Crystal record: TaNbTiN3 (P-62m)

This crystal was modelled from TaNbRuN3 (P-6; itself made from TaN by substitution) by replacing Ru by Ti, then rearranging the Ti and Ta atoms into a pattern of space group P-62m.

The geometry is from PBEsol (VASP, 520 eV cutoff) under symmetry constraints. Values from the machine-learned potential PET-OMat-S follow a separate relaxation.

Computing times, on virtual CPUs of a shared server
Method | k-points | One run
PBEsol (VASP) | 7×7×5 | 3.3 min on 1 CPU
rSCAN (VASP) | 7×7×5 | 3.1 min on 2 CPUs
PET-OMat-S | n/a | under 1 s on 1 CPU
One run is the wall time to compute the 12-atom cell from scratch, at fixed geometry with those k-points, plus any analysis of its bands, orbitals and charges, which differs between methods.

The density of states is a broadened average over interpolated bands, and can be 20% or more from the value at the Fermi level itself. The k-mesh alone can make changes of about 3% in the density of states, so its trend here is hardly resolved.

{"space_group": "P-62m (No. 189)", "abc_angstrom": [5.145, 5.145, 5.684], "angles": [90, 90, 120], "sites": [["N", "6i", 0, 0.3948, 0.2471], ["Nb", "2e", 0, 0, 0.25], ["Ti", "2c", 0.3333, 0.6667, 0], ["Ta", "2d", 0.3333, 0.6667, 0.5]]}

At 0 K, PET-OMat-S finds no imaginary vibration in a supercell of 48 atoms. In PBEsol another ordering, of space group P-62c, lies 7 meV/atom lower.

Method | Formation energy (eV/atom) | Volume per atom (Å³) | Bulk modulus (GPa) | Density of states within 0.4 eV of E_F (states/eV per atom)
PBEsol | −1.494 | 10.86 | n/a | 0.26
PET-OMat-S | −1.294 | 11.21 | 265 | n/a

It has no band gap in PBEsol, and the states at the Fermi level are mainly Ti d, Nb d and Ta d.